Relaxed structures: MgB7

In MgB7, one B atom in 56 (site 2 of 5) was replaced by N, Cd or Pb. All runs used one cell of 64 atoms, in which the atoms and the lattice relaxed.

MgB7 (C2/m), relaxed in r2SCAN:
{"group": "C2/m", "cell": {"a": 10.054, "b": 10.436, "c": 5.957, "beta": 126.32}, "sites": [["B", "8j", 0.0739, 0.1675, 0.8239], ["B", "8j", 0.0868, 0.3137, 0.9925], ["B", "8j", 0.0868, 0.3138, 0.6812], ["B", "8j", 0.1343, 0.1089, 0.3843], ["B", "8j", 0.2053, 0.172, 0.7084], ["B", "8j", 0.2053, 0.172, 0.2021], ["B", "8j", 0.2255, 0.4162, 0.9757], ["Mg", "2a", 0, 0, 0], ["Mg", "2c", 0, 0, 0.5], ["Mg", "4i", 0.1152, 0.5, 0.3642]]}

MgB7 (C2/m), relaxed in PBEsol:
{"group": "C2/m", "cell": {"a": 10.028, "b": 10.405, "c": 5.949, "beta": 126.38}, "sites": [["B", "8j", 0.0732, 0.1675, 0.8232], ["B", "8j", 0.0866, 0.3138, 0.992], ["B", "8j", 0.0866, 0.3138, 0.6812], ["B", "8j", 0.1351, 0.1082, 0.3851], ["B", "8j", 0.2051, 0.172, 0.7083], ["B", "8j", 0.2051, 0.172, 0.2019], ["B", "8j", 0.226, 0.4161, 0.976], ["Mg", "2a", 0, 0, 0], ["Mg", "2c", 0, 0, 0.5], ["Mg", "4i", 0.1129, 0.5, 0.3631]]}

MgB7 (started in C2/m), relaxed in HSE06:
{"group": "Imma", "cell": {"a": 5.943, "b": 10.409, "c": 8.075}, "sites": [["B", "8h", 0, 0.0827, 0.1761], ["B", "8h", 0, 0.1421, 0.3846], ["B", "8h", 0, 0.1661, 0.9754], ["B", "16j", 0.1555, 0.0633, 0.8368], ["B", "16j", 0.2466, 0.0779, 0.0447], ["Mg", "4c", 0.25, 0.25, 0.25], ["Mg", "4e", 0, 0.25, 0.6352]]}

N substituting for B (site 2 of 5) in MgB7 (C2/m), 1 in 56, relaxed in r2SCAN:
64
Lattice="2.9409 5.2643 -4.0245 -2.9455 5.2962 4.0621 5.8906 0.0267 8.0896" pbc="T T T"
B 2.01 4.505 -2.738
B 2.94 5.982 -2.549
N 2.94 6.374 -1.041
B 4.31 5.943 -0.408
B 1.57 5.957 -0.413
B 0.083 7.039 0.148
B 0.026 8.805 0.168
B 1.458 4.405 0.388
B 4.409 4.384 0.381
B 2.91 3.719 0.988
Mg 2.923 8.091 1.032
B 4.886 5.932 1.307
B -0.862 6.014 1.321
B 1.008 5.985 1.292
B 0.926 9.826 1.324
B 5.865 4.412 1.431
B 0.02 4.457 1.454
Mg 4.4 2.644 2.083
Mg -1.408 2.669 2.147
Mg 1.385 2.651 2.207
B 2.929 4.434 2.651
B 2.053 6.008 2.732
B 3.856 5.962 2.734
B 2.028 9.838 2.746
Mg 0.003 7.865 3.002
B 5.889 3.816 3.106
B -0.004 4.027 3.118
B -1.477 4.546 3.682
B 1.469 4.548 3.708
B 4.4 4.476 3.715
B 7.375 4.467 3.687
B 2.975 7.064 3.866
B 2.966 8.814 3.881
B 2.862 1.77 4.23
B 2.914 3.565 4.266
B 4.421 6.123 4.422
B 1.481 6.172 4.427
B 7.375 6.093 4.46
B -1.511 6.151 4.467
B -0.042 6.842 5.046
B 5.922 6.777 5.027
Mg 5.912 2.668 5.121
B 3.804 0.703 5.36
B 3.862 4.637 5.389
B 2.021 4.665 5.388
B 2.943 6.191 5.482
Mg 4.433 7.952 6.082
B -0.053 6.165 6.678
B 5.938 6.152 6.664
B 4.958 0.727 6.784
B 4.979 4.636 6.79
B 6.797 4.555 6.775
B 0.912 4.658 6.786
Mg 2.967 2.713 7.058
B 2.952 6.793 7.17
B 4.467 6.149 7.748
B 1.424 6.143 7.754
B 5.866 3.555 7.941
B 5.858 1.795 7.961
B 1.452 4.514 8.472
B 4.452 4.529 8.482
B 2.972 3.883 9.061
B 2.956 4.499 10.713
B 3.855 6.064 10.852

N substituting for B (site 2 of 5) in MgB7 (C2/m), 1 in 56, relaxed in PBEsol:
64
Lattice="2.9374 5.2489 -4.0141 -2.9412 5.2797 4.0509 5.8817 0.0266 8.0673" pbc="T T T"
B 2.008 4.493 -2.73
B 2.935 5.969 -2.541
N 2.935 6.356 -1.037
B 1.569 5.943 -0.413
B 4.303 5.93 -0.408
B 0.083 7.014 0.146
B 0.023 8.778 0.166
B 1.457 4.391 0.386
B 4.403 4.371 0.382
B 2.907 3.7 0.98
Mg 2.937 8.061 1.052
B 4.88 5.914 1.303
B -0.86 5.993 1.32
B 1.007 5.964 1.29
B 0.923 9.796 1.323
B 0.021 4.441 1.447
B 5.856 4.398 1.433
Mg 4.395 2.635 2.076
Mg -1.406 2.662 2.144
Mg 1.384 2.645 2.197
B 2.926 4.421 2.637
B 3.85 5.945 2.727
B 2.05 5.99 2.724
B 2.024 9.808 2.737
Mg 0.003 7.848 2.973
B 5.88 3.799 3.104
B -0.003 4.024 3.115
B -1.482 4.53 3.672
B 1.476 4.534 3.699
B 4.394 4.464 3.703
B 7.364 4.455 3.674
B 2.969 7.041 3.859
B 2.961 8.789 3.874
B 2.857 1.763 4.215
B 2.913 3.554 4.253
B 4.416 6.105 4.412
B 7.365 6.075 4.449
B 1.477 6.154 4.417
B -1.508 6.131 4.455
B -0.042 6.83 5.026
B 5.914 6.773 5.007
Mg 5.891 2.661 5.123
B 3.796 0.701 5.347
B 2.021 4.65 5.377
B 3.856 4.623 5.376
B 2.939 6.172 5.472
Mg 4.426 7.928 6.069
B 5.931 6.134 6.64
B -0.054 6.145 6.654
B 4.95 0.725 6.763
B 6.787 4.542 6.753
B 0.909 4.642 6.768
B 4.974 4.622 6.769
Mg 2.964 2.698 7.018
B 2.947 6.776 7.158
B 1.421 6.123 7.73
B 4.462 6.128 7.724
B 5.851 1.787 7.94
B 5.858 3.544 7.918
B 1.45 4.5 8.452
B 4.444 4.514 8.459
B 2.967 3.856 9.029
B 2.95 4.485 10.676
B 3.85 6.044 10.818

N substituting for B (site 2 of 5) in MgB7 (C2/m), 1 in 56, relaxed in r2SCAN+SOC:
64
Lattice="2.9415 5.2659 -4.0269 -2.947 5.2964 4.062 5.8892 0.0243 8.0894" pbc="T T T"
B 2.011 4.507 -2.739
B 2.941 5.984 -2.55
N 2.939 6.378 -1.043
B 4.308 5.943 -0.412
B 1.571 5.958 -0.417
B 0.083 7.041 0.146
B 0.025 8.806 0.167
B 1.458 4.405 0.387
B 4.409 4.384 0.379
B 2.91 3.72 0.987
Mg 2.922 8.092 1.031
B 4.885 5.932 1.303
B -0.862 6.016 1.318
B 1.008 5.986 1.288
B 0.926 9.828 1.322
B 5.864 4.412 1.43
B 0.02 4.458 1.453
Mg 4.4 2.644 2.081
Mg -1.409 2.669 2.146
Mg 1.384 2.652 2.206
B 2.928 4.433 2.65
B 2.051 6.008 2.73
B 3.855 5.962 2.731
B 2.027 9.838 2.744
Mg 0.001 7.865 3
B 5.888 3.815 3.105
B -0.004 4.03 3.117
B -1.477 4.545 3.682
B 1.469 4.548 3.707
B 4.399 4.476 3.713
B 7.374 4.467 3.686
B 2.973 7.063 3.863
B 2.964 8.814 3.879
B 2.86 1.768 4.229
B 2.913 3.564 4.266
B 4.42 6.123 4.42
B 1.479 6.173 4.425
B 7.375 6.093 4.459
B -1.512 6.151 4.466
B -0.045 6.842 5.045
B 5.921 6.777 5.025
Mg 5.912 2.666 5.119
B 3.802 0.702 5.359
B 3.861 4.636 5.388
B 2.019 4.664 5.388
B 2.941 6.19 5.479
Mg 4.431 7.952 6.08
B -0.055 6.164 6.677
B 5.936 6.151 6.661
B 4.956 0.724 6.784
B 4.977 4.634 6.79
B 6.795 4.553 6.773
B 0.911 4.656 6.787
Mg 2.965 2.712 7.058
B 2.95 6.792 7.168
B 4.466 6.148 7.745
B 1.422 6.143 7.753
B 5.864 3.552 7.94
B 5.857 1.791 7.96
B 1.45 4.514 8.473
B 4.45 4.528 8.482
B 2.969 3.882 9.061
B 2.953 4.496 10.714
B 3.853 6.061 10.85

N substituting for B (site 2 of 5) in MgB7 (C2/m), 1 in 56, relaxed in HSE06:
64
Lattice="2.9345 5.2526 -4.0115 -2.9395 5.2872 4.0523 5.8762 0.029 8.0655" pbc="T T T"
B 2.006 4.499 -2.73
B 2.931 5.97 -2.536
N 2.933 6.347 -1.037
B 1.57 5.944 -0.414
B 4.296 5.929 -0.408
B 0.084 7.023 0.151
B 0.025 8.789 0.172
B 1.451 4.396 0.388
B 4.4 4.373 0.379
B 2.901 3.703 0.985
Mg 2.917 8.076 1.026
B 4.875 5.913 1.302
B -0.861 5.998 1.319
B 1.005 5.965 1.289
B 0.923 9.812 1.321
B 5.851 4.401 1.426
B 0.02 4.448 1.45
Mg 4.388 2.64 2.077
Mg -1.399 2.664 2.15
Mg 1.377 2.646 2.209
B 2.921 4.426 2.645
B 3.849 5.946 2.728
B 2.05 5.994 2.727
B 2.024 9.822 2.738
Mg 0.001 7.849 2.995
B 5.875 3.798 3.099
B -0.004 4.021 3.115
B -1.476 4.544 3.671
B 1.468 4.549 3.698
B 4.389 4.471 3.705
B 7.358 4.46 3.676
B 2.969 7.051 3.855
B 2.96 8.799 3.87
B 2.853 1.766 4.219
B 2.908 3.563 4.258
B 4.411 6.112 4.412
B 1.478 6.164 4.417
B -1.512 6.139 4.458
B 7.358 6.079 4.45
B -0.046 6.839 5.033
B 5.91 6.781 5.013
Mg 5.9 2.662 5.11
B 3.793 0.698 5.344
B 3.852 4.637 5.375
B 2.017 4.666 5.373
B 2.937 6.185 5.468
Mg 4.422 7.938 6.067
B 5.925 6.142 6.646
B -0.055 6.154 6.66
B 4.943 0.722 6.765
B 4.966 4.635 6.771
B 6.778 4.552 6.754
B 0.91 4.655 6.767
Mg 2.957 2.711 7.032
B 2.944 6.794 7.154
B 1.418 6.133 7.733
B 4.458 6.138 7.725
B 5.841 1.792 7.937
B 5.85 3.551 7.916
B 1.449 4.508 8.449
B 4.443 4.525 8.46
B 2.967 3.863 9.034
B 2.948 4.492 10.682
B 3.842 6.053 10.822

Cd substituting for B (site 2 of 5) in MgB7 (C2/m), 1 in 56, relaxed in r2SCAN:
64
Lattice="3.0417 5.2647 -4.0435 -3.042 5.2957 4.0829 6.1024 0.0305 8.1402" pbc="T T T"
B 2.062 4.599 -2.71
B 3.029 6.11 -2.7
Cd 3.036 6.73 -0.503
B 1.139 6.035 -0.331
B -0.146 7.006 0.264
B -0.043 8.781 0.269
B 1.425 4.45 0.357
B 4.669 4.484 0.394
B 3.054 3.861 0.914
Mg 3.093 8.507 1.285
B -0.055 4.372 1.429
B 0.843 5.918 1.366
B 5.275 5.942 1.395
B 0.943 9.912 1.378
Mg 1.541 2.664 2.001
Mg 4.579 2.673 2.02
B 3.055 4.444 2.624
B 2.092 5.971 2.724
B 4.033 5.963 2.734
B 2.17 9.959 2.812
Mg 0.051 7.872 2.976
B -0.005 3.954 3.141
B 6.102 3.787 3.154
B 7.638 4.443 3.739
B -1.558 4.48 3.724
B 1.564 4.509 3.702
B 4.554 4.479 3.711
B 1.897 0.819 3.75
B 3.077 7.055 3.846
B 3.104 8.824 3.906
B 3.193 1.775 4.314
B 3.09 3.547 4.272
B -1.557 6.12 4.431
B 1.581 6.142 4.423
B 4.543 6.119 4.43
B 7.627 6.091 4.442
B 0.027 6.767 5.01
B 6.071 6.763 5.016
Mg 6.11 2.601 5.162
B 4.082 0.659 5.416
B 2.147 4.644 5.392
B 3.98 4.631 5.393
B 3.053 6.186 5.489
B 3.109 9.69 5.552
Mg 4.571 7.925 6.136
Mg 7.595 7.914 6.113
B 5.978 6.13 6.691
B 0.12 6.18 6.707
B 5.17 0.651 6.806
B 5.079 4.597 6.812
B 6.953 4.624 6.808
B 6.095 9.669 6.773
B 1.05 4.664 6.855
Mg 3.076 2.661 7.044
B 3.05 6.784 7.191
B 1.58 6.125 7.793
B 4.526 6.097 7.784
B 6.071 1.758 7.912
B 6.049 3.517 7.929
B 4.56 4.448 8.51
B 1.552 4.47 8.527
B 3.049 3.791 9.108
B 5.057 5.934 9.485
B 3.965 5.957 10.887

Cd substituting for B (site 2 of 5) in MgB7 (C2/m), 1 in 56, relaxed in PBEsol:
64
Lattice="3.0375 5.2431 -4.0235 -3.0356 5.2788 4.0707 6.0913 0.0378 8.1077" pbc="T T T"
B 2.059 4.576 -2.692
B 3.025 6.079 -2.679
Cd 3.03 6.688 -0.502
B 1.134 6.01 -0.331
B -0.146 6.981 0.263
B -0.039 8.75 0.273
B 1.422 4.432 0.361
B 4.661 4.473 0.394
B 3.049 3.85 0.902
Mg 3.113 8.381 1.348
B -0.054 4.353 1.433
B 0.842 5.898 1.367
B 5.264 5.93 1.393
B 0.948 9.869 1.386
B 6.139 4.385 1.471
Mg 1.543 2.661 2.002
Mg 4.571 2.669 2.007
B 3.051 4.435 2.61
B 2.092 5.955 2.711
B 4.021 5.952 2.721
B 2.173 9.925 2.795
Mg 0.025 7.849 2.95
B 6.091 3.771 3.149
B -0.004 3.939 3.149
B 1.897 0.821 3.728
B 7.625 4.432 3.727
B -1.556 4.46 3.717
B 1.562 4.495 3.692
B 4.547 4.471 3.695
B 3.071 7.037 3.839
B 3.099 8.803 3.9
B 3.189 1.779 4.292
B 3.082 3.545 4.251
B -1.551 6.099 4.423
B 1.579 6.125 4.409
B 4.535 6.106 4.416
B 7.613 6.075 4.433
B 0.027 6.752 4.986
B 6.062 6.756 4.993
Mg 6.089 2.601 5.16
B 4.071 0.665 5.396
B 2.143 4.633 5.376
B 3.972 4.624 5.374
B 3.049 6.172 5.476
Mg 4.565 7.906 6.117
Mg 7.581 7.897 6.102
B 5.965 6.114 6.657
B 0.125 6.167 6.674
B 6.085 9.641 6.749
B 5.162 0.657 6.78
B 5.071 4.585 6.786
B 6.937 4.611 6.78
B 1.047 4.656 6.825
Mg 3.113 2.665 7
B 3.045 6.777 7.171
B 1.578 6.112 7.764
B 4.518 6.082 7.756
B 6.061 1.757 7.887
B 6.038 3.512 7.904
B 4.554 4.44 8.483
B 1.548 4.465 8.497
B 3.043 3.782 9.069
B 5.052 5.919 9.455
B 3.957 5.943 10.849

Cd substituting for B (site 2 of 5) in MgB7 (C2/m), 1 in 56, relaxed in r2SCAN+SOC:
64
Lattice="3.0418 5.264 -4.0435 -3.0415 5.2956 4.0842 6.1018 0.0318 8.1413" pbc="T T T"
B 2.062 4.598 -2.71
B 3.029 6.109 -2.698
Cd 3.036 6.731 -0.505
B 1.141 6.036 -0.33
B -0.145 7.005 0.266
B -0.043 8.78 0.269
B 1.425 4.45 0.358
B 4.669 4.485 0.393
B 3.054 3.861 0.913
Mg 3.094 8.503 1.288
B -0.055 4.37 1.431
B 0.842 5.916 1.367
B 5.275 5.942 1.396
B 0.942 9.909 1.379
Mg 1.542 2.664 2.002
Mg 4.579 2.673 2.02
B 3.055 4.444 2.623
B 2.094 5.971 2.725
B 4.033 5.964 2.735
B 2.17 9.96 2.812
Mg 0.051 7.871 2.977
B -0.006 3.953 3.141
B 6.102 3.787 3.153
B 7.637 4.444 3.741
B -1.558 4.479 3.726
B 1.563 4.509 3.702
B 4.554 4.48 3.711
B 1.896 0.82 3.751
B 3.079 7.057 3.848
B 3.103 8.825 3.906
B 3.193 1.776 4.315
B 3.089 3.549 4.271
B -1.557 6.119 4.434
B 1.582 6.143 4.423
B 4.543 6.119 4.431
B 7.627 6.092 4.444
B 0.027 6.767 5.012
B 6.071 6.765 5.018
Mg 6.109 2.602 5.163
B 4.082 0.659 5.418
B 2.147 4.644 5.392
B 3.98 4.632 5.394
B 3.054 6.187 5.49
B 3.109 9.689 5.553
Mg 4.571 7.925 6.138
Mg 7.595 7.915 6.115
B 5.979 6.131 6.693
B 0.12 6.181 6.709
B 5.17 0.652 6.809
B 5.079 4.598 6.813
B 6.953 4.626 6.81
B 6.095 9.668 6.775
B 1.05 4.665 6.855
Mg 3.076 2.662 7.045
B 3.05 6.785 7.193
B 1.58 6.126 7.795
B 4.527 6.098 7.786
B 6.07 1.759 7.915
B 6.049 3.518 7.93
B 4.561 4.449 8.512
B 1.551 4.471 8.527
B 3.049 3.793 9.109
B 5.057 5.934 9.489
B 3.964 5.957 10.891

Cd substituting for B (site 2 of 5) in MgB7 (C2/m), 1 in 56, relaxed in HSE06:
64
Lattice="3.0343 5.2511 -4.0298 -3.0334 5.2814 4.0692 6.0902 0.0312 8.1158" pbc="T T T"
B 2.058 4.591 -2.699
B 3.021 6.095 -2.689
Cd 3.028 6.703 -0.493
B 1.135 6.014 -0.331
B -0.145 6.986 0.26
B -0.04 8.762 0.268
B 1.42 4.435 0.358
B 4.661 4.474 0.395
B 3.047 3.84 0.907
Mg 3.09 8.48 1.284
B -0.055 4.357 1.423
B 0.843 5.898 1.361
B 5.266 5.924 1.392
B 0.945 9.889 1.376
Mg 1.535 2.656 2.001
Mg 4.57 2.668 2.014
B 3.049 4.432 2.614
B 4.023 5.946 2.724
B 2.091 5.953 2.712
B 2.171 9.935 2.802
Mg 0.055 7.851 2.962
B 6.089 3.767 3.149
B -0.004 3.948 3.134
B 1.895 0.817 3.738
B 7.623 4.434 3.728
B -1.557 4.471 3.712
B 1.564 4.5 3.689
B 4.542 4.471 3.697
B 3.07 7.035 3.836
B 3.1 8.803 3.896
B 3.188 1.77 4.301
B 3.083 3.542 4.257
B -1.553 6.103 4.418
B 1.579 6.125 4.409
B 4.532 6.105 4.417
B 7.613 6.076 4.431
B 0.028 6.764 4.991
B 6.06 6.757 4.999
Mg 6.097 2.595 5.15
B 4.074 0.653 5.4
B 2.143 4.637 5.375
B 3.971 4.625 5.376
B 3.047 6.172 5.473
B 3.106 9.664 5.537
Mg 4.563 7.905 6.118
Mg 7.581 7.893 6.101
B 5.965 6.115 6.67
B 0.125 6.168 6.684
B 5.16 0.646 6.785
B 5.067 4.589 6.793
B 6.935 4.614 6.788
B 1.048 4.655 6.832
B 6.084 9.643 6.75
Mg 3.067 2.654 7.02
B 3.046 6.777 7.171
B 1.579 6.108 7.768
B 4.518 6.079 7.76
B 6.06 1.751 7.888
B 6.035 3.509 7.905
B 4.552 4.438 8.486
B 1.551 4.461 8.501
B 3.045 3.77 9.077
B 5.051 5.914 9.456
B 3.958 5.938 10.853

Pb substituting for B (site 2 of 5) in MgB7 (C2/m), 1 in 56, relaxed in r2SCAN:
64
Lattice="3.0389 5.3522 -4.0902 -3.0398 5.3316 4.0632 6.0903 -0.0216 8.162" pbc="T T T"
B 2.067 4.674 -2.748
Pb 3.037 6.933 -0.548
B 1.159 6.057 -0.33
B 4.919 6.084 -0.276
B -0.119 7.087 0.236
B -0.024 8.886 0.217
B 1.42 4.483 0.332
B 4.676 4.487 0.389
B 3.07 3.906 0.886
B -0.003 0.863 1.307
B 0.941 10.031 1.32
B -0.066 4.437 1.39
B 0.826 5.961 1.357
B 5.269 5.961 1.402
Mg 1.553 2.741 1.857
B 3.051 4.457 2.614
B 2.083 6.002 2.705
B 4.027 5.984 2.719
B 2.139 10.05 2.778
Mg 0.094 7.902 2.93
B 6.098 3.807 3.14
B -0.01 3.967 3.069
B -1.567 4.517 3.682
B 1.574 4.538 3.663
B 4.538 4.487 3.692
B 7.637 4.464 3.715
B 3.076 7.099 3.809
B 3.101 8.886 3.847
B 3.068 3.549 4.284
B 3.163 1.755 4.355
B 4.527 6.137 4.417
B 7.62 6.12 4.417
B -1.552 6.161 4.403
B 1.585 6.173 4.41
B 0.027 6.778 5.003
B 6.063 6.753 4.996
Mg 6.057 2.616 5.173
Mg 0.041 3.489 5.279
B 4.069 0.622 5.45
B 3.977 4.649 5.386
B 2.14 4.674 5.383
B 3.05 6.222 5.472
B 3.108 9.743 5.509
Mg 1.531 8.004 6.088
Mg 4.574 7.969 6.098
B 0.095 6.214 6.727
B 5.993 6.171 6.694
B 6.082 9.736 6.727
B 5.157 0.603 6.824
B 5.072 4.622 6.793
B 6.961 4.63 6.792
B 1.053 4.695 6.863
Mg 2.963 2.603 7.054
B 3.047 6.812 7.182
B 4.532 6.129 7.768
B 1.562 6.153 7.798
B 6.06 1.73 7.904
B 6.033 3.515 7.906
B 1.533 4.472 8.531
B 4.547 4.465 8.488
B 3.024 3.829 9.09
B 5.052 5.954 9.479
Mg 4.532 2.674 10.018
B 3.965 5.953 10.879

Pb substituting for B (site 2 of 5) in MgB7 (C2/m), 1 in 56, relaxed in r2SCAN+SOC:
64
Lattice="3.0382 5.3541 -4.0912 -3.038 5.3297 4.0599 6.0869 -0.0242 8.1589" pbc="T T T"
B 2.067 4.678 -2.748
Pb 3.037 6.937 -0.556
B 1.163 6.057 -0.333
B 4.914 6.084 -0.279
B -0.116 7.086 0.231
B -0.025 8.885 0.214
B 1.421 4.483 0.33
B 4.673 4.487 0.386
B 3.069 3.907 0.885
B -0.003 0.863 1.306
B 0.939 10.031 1.316
B -0.064 4.438 1.386
B 0.828 5.962 1.354
B 5.266 5.962 1.399
Mg 1.552 2.741 1.853
B 3.051 4.455 2.613
B 2.084 6 2.702
B 4.026 5.981 2.717
B 2.138 10.048 2.772
Mg 0.102 7.9 2.928
B 6.095 3.807 3.138
B -0.01 3.968 3.065
B -1.568 4.515 3.68
B 1.574 4.536 3.66
B 4.537 4.486 3.69
B 7.632 4.464 3.712
B 3.075 7.097 3.807
B 3.099 8.883 3.842
B 3.067 3.547 4.283
B 3.16 1.753 4.351
B 4.526 6.134 4.415
B 7.616 6.12 4.413
B -1.55 6.158 4.4
B 1.585 6.17 4.407
B 0.027 6.775 4.999
B 6.062 6.753 4.991
Mg 6.055 2.615 5.17
Mg 0.039 3.489 5.27
B 4.066 0.621 5.446
B 3.975 4.648 5.384
B 2.139 4.672 5.381
B 3.049 6.22 5.468
B 3.106 9.741 5.504
Mg 1.53 8.002 6.084
Mg 4.572 7.968 6.093
B 0.094 6.211 6.722
B 5.992 6.169 6.688
B 6.078 9.734 6.722
B 5.154 0.6 6.821
B 5.072 4.62 6.789
B 6.959 4.627 6.787
B 1.05 4.691 6.859
Mg 2.952 2.6 7.052
B 3.046 6.81 7.177
B 4.531 6.127 7.761
B 1.561 6.15 7.792
B 6.057 1.726 7.9
B 6.031 3.512 7.902
B 1.53 4.47 8.526
B 4.545 4.464 8.482
B 3.022 3.828 9.086
B 5.051 5.952 9.472
Mg 4.529 2.672 10.012
B 3.964 5.948 10.872

Pb substituting for B (site 2 of 5) in MgB7 (C2/m), 1 in 56, relaxed in HSE06:
64
Lattice="3.031 5.3373 -4.0779 -3.0318 5.318 4.0527 6.0711 -0.0202 8.1367" pbc="T T T"
B 2.062 4.668 -2.74
Pb 3.028 6.908 -0.55
B 1.159 6.04 -0.327
B 4.903 6.068 -0.277
B -0.115 7.066 0.236
B -0.023 8.862 0.219
B 1.416 4.47 0.332
B 4.663 4.477 0.388
B 3.061 3.885 0.884
B -0.005 0.864 1.305
B 0.937 10.009 1.317
B -0.063 4.426 1.386
B 0.826 5.945 1.355
B 5.251 5.942 1.397
Mg 1.547 2.734 1.854
B 3.045 4.44 2.61
B 2.081 5.982 2.696
B 4.014 5.963 2.711
B 2.135 10.024 2.768
Mg 0.11 7.882 2.921
B 6.08 3.788 3.133
B -0.01 3.953 3.066
B -1.566 4.506 3.674
B 1.572 4.525 3.654
B 4.525 4.477 3.682
B 7.614 4.454 3.703
B 3.066 7.079 3.8
B 3.089 8.864 3.835
B 3.152 1.749 4.34
B 3.059 3.539 4.273
B -1.551 6.145 4.391
B 4.512 6.12 4.407
B 7.596 6.106 4.402
B 1.58 6.154 4.398
B 0.025 6.771 4.987
B 6.044 6.753 4.979
Mg 6.025 2.613 5.161
Mg 0.041 3.475 5.266
B 4.054 0.618 5.431
B 3.964 4.642 5.37
B 2.134 4.668 5.37
B 3.04 6.209 5.457
B 3.098 9.716 5.494
Mg 1.526 7.984 6.072
Mg 4.559 7.951 6.082
B 0.092 6.202 6.706
B 5.974 6.161 6.673
B 6.061 9.711 6.708
B 5.139 0.598 6.803
B 5.06 4.616 6.771
B 6.939 4.625 6.771
B 1.043 4.689 6.84
Mg 2.952 2.597 7.025
B 3.036 6.807 7.164
B 4.519 6.115 7.746
B 1.554 6.136 7.773
B 6.039 1.724 7.879
B 6.014 3.507 7.881
B 1.524 4.463 8.503
B 4.534 4.458 8.462
B 3.013 3.81 9.06
B 5.039 5.932 9.452
Mg 4.518 2.671 9.989
B 3.949 5.932 10.846
